Relaxed structures: PuCl3

Biaxial strain was applied to PuCl3 in the (0001) plane. Positive strain is tensile. The atoms and the rest of the lattice relaxed, so that the only stress is the imposed one.

PuCl3 (P63/m), spin-polarized, relaxed in SOGGA (VASP):
{"group": "P6_3/m", "cell": {"a": 7.24, "c": 4.114}, "sites": [["Cl", "6h", 0.0851, 0.698, 0.75], ["Pu", "2c", "1/3", "2/3", 0.25]]}

PuCl3 (P63/m), +1.5% biaxial strain in the (0001) plane, spin-polarized, relaxed in PBEsol (our DFT code):
{"group": "P6_3/m", "cell": {"a": 7.397, "c": 4.101}, "sites": [["Cl", "6h", 0.0861, 0.6957, 0.75], ["Pu", "2c", "1/3", "2/3", 0.25]]}

PuCl3 (P63/m), +1.5% biaxial strain in the (0001) plane, spin-polarized, relaxed in SOGGA (VASP):
{"group": "P6_3/m", "cell": {"a": 7.348, "c": 4.058}, "sites": [["Cl", "6h", 0.0857, 0.6964, 0.75], ["Pu", "2c", "1/3", "2/3", 0.25]]}

PuCl3 (P63/m), +1.5% biaxial strain in the (0001) plane, spin-polarized, relaxed in r2SCAN (our DFT code):
{"group": "P6_3/m", "cell": {"a": 7.518, "c": 4.209}, "sites": [["Cl", "6h", 0.0859, 0.6946, 0.75], ["Pu", "2c", "1/3", "2/3", 0.25]]}

PuCl3 (P63/m), +3% biaxial strain in the (0001) plane, spin-polarized, relaxed in PBEsol (our DFT code):
{"group": "P6_3/m", "cell": {"a": 7.506, "c": 4.049}, "sites": [["Cl", "6h", 0.0875, 0.6946, 0.75], ["Pu", "2c", "1/3", "2/3", 0.25]]}

PuCl3 (P63/m), +3% biaxial strain in the (0001) plane, spin-polarized, relaxed in SOGGA (VASP):
{"group": "P6_3/m", "cell": {"a": 7.456, "c": 4.004}, "sites": [["Cl", "6h", 0.0869, 0.6953, 0.75], ["Pu", "2c", "1/3", "2/3", 0.25]]}

PuCl3 (P63/m), +3% biaxial strain in the (0001) plane, spin-polarized, relaxed in r2SCAN (our DFT code):
{"group": "P6_3/m", "cell": {"a": 7.629, "c": 4.157}, "sites": [["Cl", "6h", 0.0876, 0.6936, 0.75], ["Pu", "2c", "1/3", "2/3", 0.25]]}

PuCl3 (P63/m), +4.5% biaxial strain in the (0001) plane, spin-polarized, relaxed in PBEsol (our DFT code):
{"group": "P6_3/m", "cell": {"a": 7.616, "c": 4.0}, "sites": [["Cl", "6h", 0.0894, 0.6939, 0.75], ["Pu", "2c", "1/3", "2/3", 0.25]]}

PuCl3 (P63/m), +4.5% biaxial strain in the (0001) plane, spin-polarized, relaxed in SOGGA (VASP):
{"group": "P6_3/m", "cell": {"a": 7.565, "c": 3.952}, "sites": [["Cl", "6h", 0.0886, 0.6946, 0.75], ["Pu", "2c", "1/3", "2/3", 0.25]]}

PuCl3 (P63/m), +4.5% biaxial strain in the (0001) plane, spin-polarized, relaxed in r2SCAN (our DFT code):
{"group": "P6_3/m", "cell": {"a": 7.74, "c": 4.109}, "sites": [["Cl", "6h", 0.0899, 0.6931, 0.75], ["Pu", "2c", "1/3", "2/3", 0.25]]}

PuCl3 (P63/m), +4.5% biaxial strain in the (0001) plane, other dimensions held, spin-polarized, relaxed in PBEsol (our DFT code):
{"group": "P6_3/m", "cell": {"a": 7.616, "c": 4.155}, "sites": [["Cl", "6h", 0.0896, 0.6894, 0.75], ["Pu", "2c", "1/3", "2/3", 0.25]]}

PuCl3 (P63/m), +4.5% biaxial strain in the (0001) plane, other dimensions held, spin-polarized, relaxed in SOGGA (VASP):
{"group": "P6_3/m", "cell": {"a": 7.565, "c": 4.115}, "sites": [["Cl", "6h", 0.0894, 0.6902, 0.75], ["Pu", "2c", "1/3", "2/3", 0.25]]}

PuCl3 (P63/m), +4.5% biaxial strain in the (0001) plane, other dimensions held, spin-polarized, relaxed in r2SCAN (our DFT code):
{"group": "P6_3/m", "cell": {"a": 7.74, "c": 4.264}, "sites": [["Cl", "6h", 0.0892, 0.6885, 0.75], ["Pu", "2c", "1/3", "2/3", 0.25]]}
